Relaxed structures: InGaTeS

The In and Ga atoms of InGaTeS were arranged in different patterns on the sites that they share. All patterns used one cell of 16 atoms with 8 of these sites, and the atoms and the lattice relaxed.

InGaTeS (Pm), Pm order with 100% unlike pairs, relaxed in HSE06+D3 (VASP):
{"group": "Pm", "cell": {"a": 6.896, "b": 3.965, "c": 8.763, "beta": 105.26}, "sites": [["Ga", "1a", 0.452, 0, 0.8462], ["Ga", "1b", 0.0548, 0.5, 0.1771], ["In", "1a", 0.5571, 0, 0.1575], ["In", "1b", 0.9524, 0.5, 0.8692], ["S", "1a", 0.2494, 0, 0.2804], ["S", "1b", 0.7766, 0.5, 0.2891], ["Te", "1a", 0.7214, 0, 0.6856], ["Te", "1b", 0.2363, 0.5, 0.6949]]}

InGaTeS (Pm), Pm order with 100% unlike pairs, relaxed in rev-vdW-DF2 (VASP):
{"group": "Pm", "cell": {"a": 6.956, "b": 3.996, "c": 8.586, "beta": 105.67}, "sites": [["Ga", "1a", 0.0565, 0, 0.1834], ["Ga", "1b", 0.4505, 0.5, 0.84], ["In", "1a", 0.9518, 0, 0.8673], ["In", "1b", 0.5577, 0.5, 0.1599], ["S", "1a", 0.7798, 0, 0.2993], ["S", "1b", 0.2523, 0.5, 0.291], ["Te", "1a", 0.2322, 0, 0.6843], ["Te", "1b", 0.7192, 0.5, 0.6749]]}

InGaTeS (Pm), Pm order with 100% unlike pairs, relaxed in r2SCAN+D3(BJ) (VASP):
{"group": "Pm", "cell": {"a": 6.897, "b": 3.962, "c": 8.616, "beta": 105.53}, "sites": [["Ga", "1a", 0.0564, 0, 0.1809], ["Ga", "1b", 0.4505, 0.5, 0.8425], ["In", "1a", 0.952, 0, 0.8689], ["In", "1b", 0.5576, 0.5, 0.1583], ["S", "1a", 0.779, 0, 0.2943], ["S", "1b", 0.2512, 0.5, 0.2861], ["Te", "1a", 0.2336, 0, 0.6891], ["Te", "1b", 0.7196, 0.5, 0.68]]}

InGaTeS (R3m), Cm order with 100% unlike pairs, relaxed in HSE06+D3 (VASP):
{"group": "R3m", "cell": {"a": 7.963, "c": 25.332}, "sites": [["Ga", "3a", 0, 0, 0.9403], ["Ga", "9b", 0.0031, 0.5015, 0.0505], ["In", "3a", 0, 0, 0.0429], ["In", "9b", 0.0036, 0.5018, 0.9469], ["S", "3a", 0, 0, 0.2354], ["S", "9b", 0.173, 0.3459, 0.5715], ["Te", "3a", 0, 0, 0.7667], ["Te", "9b", 0.1696, 0.3392, 0.1026]]}

InGaTeS (R3m), Cm order with 100% unlike pairs, relaxed in rev-vdW-DF2 (VASP):
{"group": "R3m", "cell": {"a": 8.021, "c": 24.773}, "sites": [["Ga", "3a", 0, 0, 0.562], ["Ga", "9b", 0.1683, 0.3365, 0.781], ["In", "3a", 0, 0, 0.4568], ["In", "9b", 0.1684, 0.3369, 0.8875], ["S", "3a", 0, 0, 0.2681], ["S", "9b", 0.0129, 0.5065, 0.2655], ["Te", "3a", 0, 0, 0.7297], ["Te", "9b", 0.005, 0.5025, 0.7271]]}

InGaTeS (R3m), Cm order with 100% unlike pairs, relaxed in r2SCAN+D3(BJ) (VASP):
{"group": "R3m", "cell": {"a": 7.957, "c": 24.853}, "sites": [["Ga", "3a", 0, 0, 0.5611], ["Ga", "9b", 0.1682, 0.3364, 0.7817], ["In", "3a", 0, 0, 0.4572], ["In", "9b", 0.1684, 0.3368, 0.8869], ["S", "3a", 0, 0, 0.2665], ["S", "9b", 0.013, 0.5065, 0.2639], ["Te", "3a", 0, 0, 0.7313], ["Te", "9b", 0.0054, 0.5027, 0.7288]]}

InGaTeS (Cm), Cm order with 50% unlike pairs, relaxed in rev-vdW-DF2 (VASP):
{"group": "Cm", "cell": {"a": 13.902, "b": 8.033, "c": 9.449, "beta": 119.04}, "sites": [["Ga", "2a", 0.0507, 0, 0.1596], ["Ga", "2a", 0.4519, 0.5, 0.8546], ["Ga", "4b", 0.311, 0.2522, 0.1799], ["In", "2a", 0.0598, 0.5, 0.1818], ["In", "2a", 0.4472, 0, 0.8492], ["In", "4b", 0.206, 0.2455, 0.8634], ["S", "2a", 0.2575, 0, 0.2809], ["S", "2a", 0.2736, 0.5, 0.2961], ["S", "4b", 0.0101, 0.2328, 0.2922], ["Te", "2a", 0.2191, 0, 0.6623], ["Te", "2a", 0.234, 0.5, 0.684], ["Te", "4b", 0.476, 0.2614, 0.6803]]}

InGaTeS (Cm), Cm order with 50% unlike pairs, relaxed in r2SCAN+D3(BJ) (VASP):
{"group": "Cm", "cell": {"a": 13.781, "b": 7.965, "c": 9.463, "beta": 118.76}, "sites": [["Ga", "2a", 0.0475, 0.5, 0.1431], ["Ga", "2a", 0.4498, 0, 0.8422], ["Ga", "4b", 0.1896, 0.2525, 0.8222], ["In", "2a", 0.052, 0, 0.1489], ["In", "2a", 0.4407, 0.5, 0.8203], ["In", "4b", 0.2935, 0.2455, 0.1347], ["S", "2a", 0.2277, 0.5, 0.7082], ["S", "2a", 0.244, 0, 0.724], ["S", "4b", 0.4913, 0.2328, 0.7127], ["Te", "2a", 0.2646, 0.5, 0.3113], ["Te", "2a", 0.2793, 0, 0.3327], ["Te", "4b", 0.0227, 0.2616, 0.3151]]}

InGaTeS (Pm), Pm order with 0% unlike pairs, relaxed in HSE06+D3 (VASP):
{"group": "Pm", "cell": {"a": 6.939, "b": 3.976, "c": 8.713, "beta": 104.41}, "sites": [["Ga", "1b", 0.0483, 0.5, 0.1583], ["Ga", "1b", 0.9592, 0.5, 0.8625], ["In", "1a", 0.448, 0, 0.8539], ["In", "1a", 0.5604, 0, 0.1768], ["S", "1a", 0.2336, 0, 0.2733], ["S", "1b", 0.7834, 0.5, 0.2907], ["Te", "1a", 0.753, 0, 0.7019], ["Te", "1b", 0.2141, 0.5, 0.6827]]}

InGaTeS (Pm), Pm order with 0% unlike pairs, relaxed in rev-vdW-DF2 (VASP):
{"group": "Pm", "cell": {"a": 7.005, "b": 4.013, "c": 8.516, "beta": 104.67}, "sites": [["Ga", "1b", 0.0489, 0.5, 0.1612], ["Ga", "1b", 0.9586, 0.5, 0.8574], ["In", "1a", 0.4472, 0, 0.8509], ["In", "1a", 0.5614, 0, 0.1834], ["S", "1a", 0.2337, 0, 0.2828], ["S", "1b", 0.7871, 0.5, 0.3009], ["Te", "1a", 0.7501, 0, 0.6914], ["Te", "1b", 0.213, 0.5, 0.6719]]}

InGaTeS (Pm), Pm order with 0% unlike pairs, relaxed in r2SCAN+D3(BJ) (VASP):
{"group": "Pm", "cell": {"a": 6.946, "b": 3.977, "c": 8.547, "beta": 104.61}, "sites": [["Ga", "1b", 0.049, 0.5, 0.159], ["Ga", "1b", 0.9582, 0.5, 0.859], ["In", "1a", 0.447, 0, 0.8533], ["In", "1a", 0.562, 0, 0.1817], ["S", "1a", 0.2333, 0, 0.2778], ["S", "1b", 0.7871, 0.5, 0.2964], ["Te", "1a", 0.75, 0, 0.6961], ["Te", "1b", 0.2134, 0.5, 0.6768]]}
